Relaxed structures: MgRh2In

In MgRh2In, every Mg atom was replaced by Sc, Ti, Zn or Cd. Each began in the structure of MgRh2In, and the atoms and the lattice relaxed within its symmetry.

MgRh2In (Fm-3m), relaxed in SG4 (VASP):
{"group": "Fm-3m", "cell": {"a": 6.27}, "sites": [["In", "4b", 0, 0, 0.5], ["Mg", "4a", 0, 0, 0], ["Rh", "8c", 0.25, 0.25, 0.25]]}

MgRh2In (Fm-3m), relaxed in HSEsol (our DFT code):
{"group": "Fm-3m", "cell": {"a": 6.226}, "sites": [["In", "4b", 0, 0, 0.5], ["Mg", "4a", 0, 0, 0], ["Rh", "8c", 0.25, 0.25, 0.25]]}

ScRh2In (Fm-3m), relaxed in r2SCAN (our DFT code):
{"group": "Fm-3m", "cell": {"a": 6.392}, "sites": [["In", "4b", 0, 0, 0.5], ["Rh", "8c", 0.25, 0.25, 0.25], ["Sc", "4a", 0, 0, 0]]}

ScRh2In (Fm-3m), relaxed in PBEsol (our DFT code):
{"group": "Fm-3m", "cell": {"a": 6.353}, "sites": [["In", "4b", 0, 0, 0.5], ["Rh", "8c", 0.25, 0.25, 0.25], ["Sc", "4a", 0, 0, 0]]}

ScRh2In (Fm-3m), relaxed in LDA (VASP):
{"group": "Fm-3m", "cell": {"a": 6.303}, "sites": [["In", "4b", 0, 0, 0.5], ["Rh", "8c", 0.25, 0.25, 0.25], ["Sc", "4a", 0, 0, 0]]}

ScRh2In (Fm-3m), relaxed in SG4 (VASP):
{"group": "Fm-3m", "cell": {"a": 6.359}, "sites": [["In", "4b", 0, 0, 0.5], ["Rh", "8c", 0.25, 0.25, 0.25], ["Sc", "4a", 0, 0, 0]]}

ScRh2In (Fm-3m), relaxed in r2SCAN+SOC (our DFT code):
{"group": "Fm-3m", "cell": {"a": 6.392}, "sites": [["In", "4b", 0, 0, 0.5], ["Rh", "8c", 0.25, 0.25, 0.25], ["Sc", "4a", 0, 0, 0]]}

ScRh2In (Fm-3m), relaxed in HSE06 (our DFT code):
{"group": "Fm-3m", "cell": {"a": 6.381}, "sites": [["In", "4b", 0, 0, 0.5], ["Rh", "8c", 0.25, 0.25, 0.25], ["Sc", "4a", 0, 0, 0]]}

TiRh2In (Fm-3m), unstable to distortion according to a learned potential, relaxed in SG4 (VASP):
{"group": "Fm-3m", "cell": {"a": 6.254}, "sites": [["In", "4b", 0, 0, 0.5], ["Rh", "8c", 0.25, 0.25, 0.25], ["Ti", "4a", 0, 0, 0]]}

ZnRh2In (Fm-3m), relaxed in SG4 (VASP):
{"group": "Fm-3m", "cell": {"a": 6.176}, "sites": [["In", "4b", 0, 0, 0.5], ["Rh", "8c", 0.25, 0.25, 0.25], ["Zn", "4a", 0, 0, 0]]}

CdRh2In (Fm-3m), relaxed in SG4 (VASP):
{"group": "Fm-3m", "cell": {"a": 6.358}, "sites": [["Cd", "4a", 0, 0, 0], ["In", "4b", 0, 0, 0.5], ["Rh", "8c", 0.25, 0.25, 0.25]]}

CdRh2In (Fm-3m), relaxed in r2SCAN+SOC (our DFT code):
{"group": "Fm-3m", "cell": {"a": 6.386}, "sites": [["Cd", "4a", 0, 0, 0], ["In", "4b", 0, 0, 0.5], ["Rh", "8c", 0.25, 0.25, 0.25]]}

CdRh2In (Fm-3m), relaxed in HSEsol (our DFT code):
{"group": "Fm-3m", "cell": {"a": 6.315}, "sites": [["Cd", "4a", 0, 0, 0], ["In", "4b", 0, 0, 0.5], ["Rh", "8c", 0.25, 0.25, 0.25]]}

TiRh2In (Fm-3m), held on the lattice of MgRh2In, relaxed in r2SCAN (our DFT code):
{"group": "Fm-3m", "cell": {"a": 6.293}, "sites": [["In", "4b", 0, 0, 0.5], ["Rh", "8c", 0.25, 0.25, 0.25], ["Ti", "4a", 0, 0, 0]]}

TiRh2In (Fm-3m), held on the lattice of MgRh2In, relaxed in PBEsol (our DFT code):
{"group": "Fm-3m", "cell": {"a": 6.268}, "sites": [["In", "4b", 0, 0, 0.5], ["Rh", "8c", 0.25, 0.25, 0.25], ["Ti", "4a", 0, 0, 0]]}

TiRh2In (Fm-3m), held on the lattice of MgRh2In, relaxed in LDA (VASP):
{"group": "Fm-3m", "cell": {"a": 6.218}, "sites": [["In", "4b", 0, 0, 0.5], ["Rh", "8c", 0.25, 0.25, 0.25], ["Ti", "4a", 0, 0, 0]]}

TiRh2In (Fm-3m), held on the lattice of MgRh2In, relaxed in SG4 (VASP):
{"group": "Fm-3m", "cell": {"a": 6.27}, "sites": [["In", "4b", 0, 0, 0.5], ["Rh", "8c", 0.25, 0.25, 0.25], ["Ti", "4a", 0, 0, 0]]}

TiRh2In (Fm-3m), held on the lattice of MgRh2In, relaxed in r2SCAN+SOC (our DFT code):
{"group": "Fm-3m", "cell": {"a": 6.292}, "sites": [["In", "4b", 0, 0, 0.5], ["Rh", "8c", 0.25, 0.25, 0.25], ["Ti", "4a", 0, 0, 0]]}

TiRh2In (Fm-3m), held on the lattice of MgRh2In, relaxed in HSE06 (our DFT code):
{"group": "Fm-3m", "cell": {"a": 6.28}, "sites": [["In", "4b", 0, 0, 0.5], ["Rh", "8c", 0.25, 0.25, 0.25], ["Ti", "4a", 0, 0, 0]]}
